Crystal record: WPdNi2Ge2 (P4mm)

The starting structure is that of PdNiGe (P4/nmm), with 1/2 of the Pd replaced by W in one ordered arrangement.

The geometry is from r2SCAN (our DFT code, 500 eV cutoff) under symmetry constraints. Values from the hybrid HSE06 (our DFT code) and PBEsol (our DFT code) follow a separate relaxation.

Computing times, on virtual CPUs of a shared Intel Xeon server
Method | k-points | One run
r2SCAN (our DFT code) | 10×10×6 | 2 min on 1 CPU
r2SCAN (VASP) | 10×10×6 | not given
PBEsol (our DFT code) | 10×10×6 | 58 s on 1 CPU
r2SCAN (our DFT code, second run) | 10×10×6 | 88 s on 1 CPU
HSE06 (our DFT code) | 8×8×5 | 96 s on 4 CPUs
One run is the wall time to compute the 6-atom cell from scratch, at fixed geometry with those k-points, plus any analysis of its bands, orbitals and charges, which differs between methods.

The properties listed below are for a state with no moment on Ni. HSE06 tends to make a metal's bands too wide and its moments too large, so a GGA is often nearer to measurement. The density of states is a broadened average over interpolated bands, and can be 20% or more from the value at the Fermi level itself. The k-mesh alone can make changes of about 3% in the density of states, so its trend here is hardly resolved.

{"space_group": "P4mm (No. 99)", "abc_angstrom": [3.614, 3.614, 6.228], "angles": [90, 90, 90], "sites": [["Ni", "2c", 0, 0.5, 0.9954], ["Ge", "1b", 0.5, 0.5, 0.2495], ["Ge", "1a", 0, 0, 0.7487], ["Pd", "1a", 0, 0, 0.353], ["W", "1b", 0.5, 0.5, 0.6579]]}

Formation energy (eV/atom): r2SCAN gives −0.097, HSE06 gives −0.165, PBEsol gives −0.179
Volume per atom (Å³): r2SCAN gives 13.55, HSE06 gives 13.46, PBEsol gives 13.39
Bulk modulus (GPa): PBEsol gives 209
Density of states at E_F (states/eV per atom): r2SCAN gives 0.75, HSE06 gives 0.44, PBEsol gives 0.77
Shear modulus (GPa): PBEsol gives 60
Debye temperature from elasticity (K): PBEsol gives 323

It has no band gap in r2SCAN, and the states at the Fermi level are mainly Ni d and W d. It has none in HSE06 either.

At 0 K, PBEsol finds no imaginary vibration at the zone centre, though the machine-learned potential MACE-MPA-0 finds almost no stiffness against one strain.